Relaxed structures: CrGeTe3

Biaxial strain was applied to a sheet of CrGeTe3 in its plane. Positive strain is tensile. Only the atoms relaxed in the strained cells.

A sheet of CrGeTe3, -2.4% biaxial strain in its plane, spin-polarized, relaxed in PBEsol (VASP) (doubtful: the k-mesh, or the interpolation on it, may be too coarse):
10
Lattice="6.6251 0 0 -3.3126 5.7375 0 0 0 16.5299" pbc="T T F"
Te 4.096 0 6.513
Te 1.265 2.19 6.513
Te -2.048 3.547 6.513
Ge 0 0 7.066
Cr 3.313 1.913 8.265
Cr 0 3.825 8.265
Ge 0 0 9.464
Te 2.529 0 10.017
Te -1.265 2.19 10.017
Te 2.048 3.547 10.017

A sheet of CrGeTe3, -1.2% biaxial strain in its plane, spin-polarized, relaxed in PBEsol (VASP):
10
Lattice="6.7066 0 0 -3.3533 5.8081 0 0 0 16.5299" pbc="T T F"
Te 4.173 0 6.541
Te 1.267 2.194 6.541
Te -2.087 3.614 6.541
Ge 0 0 7.07
Cr 3.353 1.936 8.265
Cr 0 3.872 8.265
Ge 0 0 9.46
Te 2.533 0 9.989
Te -1.267 2.194 9.989
Te 2.087 3.614 9.989

A sheet of CrGeTe3, +1.2% biaxial strain in its plane, spin-polarized, relaxed in PBEsol (VASP):
10
Lattice="6.8695 0 0 -3.4347 5.9491 0 0 0 16.5299" pbc="T T F"
Te 4.301 0 6.587
Te 1.284 2.224 6.587
Te -2.151 3.725 6.587
Ge 0 0 7.07
Cr 3.435 1.983 8.265
Cr 0 3.966 8.265
Ge 0 0 9.46
Te 2.568 0 9.942
Te -1.284 2.224 9.942
Te 2.151 3.725 9.942

A sheet of CrGeTe3, +2.4% biaxial strain in its plane, spin-polarized, relaxed in PBEsol (VASP):
10
Lattice="6.9509 0 0 -3.4755 6.0197 0 0 0 16.5299" pbc="T T F"
Te 4.365 0 6.61
Te 1.293 2.239 6.61
Te -2.183 3.78 6.61
Ge 0 0 7.07
Cr 3.475 2.007 8.265
Cr 0 4.013 8.265
Ge 0 0 9.46
Te 2.586 0 9.92
Te -1.293 2.239 9.92
Te 2.183 3.78 9.92
